Computed properties of CaPdAl2Ge (I4mm)

CaPdAl2Ge was modelled from CaPdGa2Ge (I4mm) by replacing Ga by Al.

Our DFT code relaxed the cell in r2SCAN, with our DFT code's soft PAW datasets, plane waves to 500 eV, Gaussian smearing of 0.1 eV. A copy was also relaxed with PBEsol (our DFT code), the machine-learned potential SevenNet-0 and GAM (VASP).

Computing times, on virtual CPUs of a shared AMD EPYC server
Method | k-points | One run
r2SCAN (our DFT code) | 10×10×10 | 62 s on 1 CPU
r2SCAN (GPAW) | 10×10×10 | not given
PBEsol (our DFT code) | 10×10×10 | 42 s on 1 CPU
GAM (VASP) | 10×10×10 | not given
r2SCAN+rVV10+SOC (our DFT code) | 10×10×10 | 2.4 min on 1 CPU
HSE06 (our DFT code) | 8×8×8 | 92 s on 4 CPUs
HISS (our DFT code) | 8×8×8 | 70 s on 4 CPUs
SevenNet-0 | n/a | under 1 s on 1 CPU
One run is the wall time to compute the 5-atom cell from scratch, at fixed geometry with those k-points, plus any analysis of its bands, orbitals and charges, which differs between methods.

GAM is a nonseparable gradient functional of the Minnesota family, made for molecules, including those with transition metals. The density of states is a broadened average over interpolated bands, and can be 20% or more from the value at the Fermi level itself.

data_CaPdAl2Ge
_symmetry_space_group_name_H-M 'I4mm'
_symmetry_Int_Tables_number 107
_cell_length_a 4.071
_cell_length_b 4.071
_cell_length_c 11.444
_cell_angle_alpha 90
_cell_angle_beta 90
_cell_angle_gamma 90
loop_
_atom_site_label
_atom_site_fract_x
_atom_site_fract_y
_atom_site_fract_z
Ca1 0 0 0.9968
Al1 0 0.5 0.2472
Ge1 0 0 0.3961
Pd1 0 0 0.6211

At 0 K, PBEsol finds no imaginary vibration at the zone centre.

Formation energy (eV/atom): r2SCAN gives −0.745, PBEsol gives −0.711, SevenNet-0 gives −0.672, GAM gives −0.221
Volume per atom (Å³): r2SCAN gives 18.97, PBEsol gives 18.69, SevenNet-0 gives 19.50, GAM gives 18.97
Bulk modulus (GPa): SevenNet-0 gives 71
Density of states at E_F (states/eV per atom): r2SCAN gives 0.23, PBEsol gives 0.26, GAM gives 0.22
Highest phonon at Γ (cm⁻¹): PBEsol gives 323, SevenNet-0 gives 281

It has no band gap in r2SCAN. It has none in HSE06 or HISS either.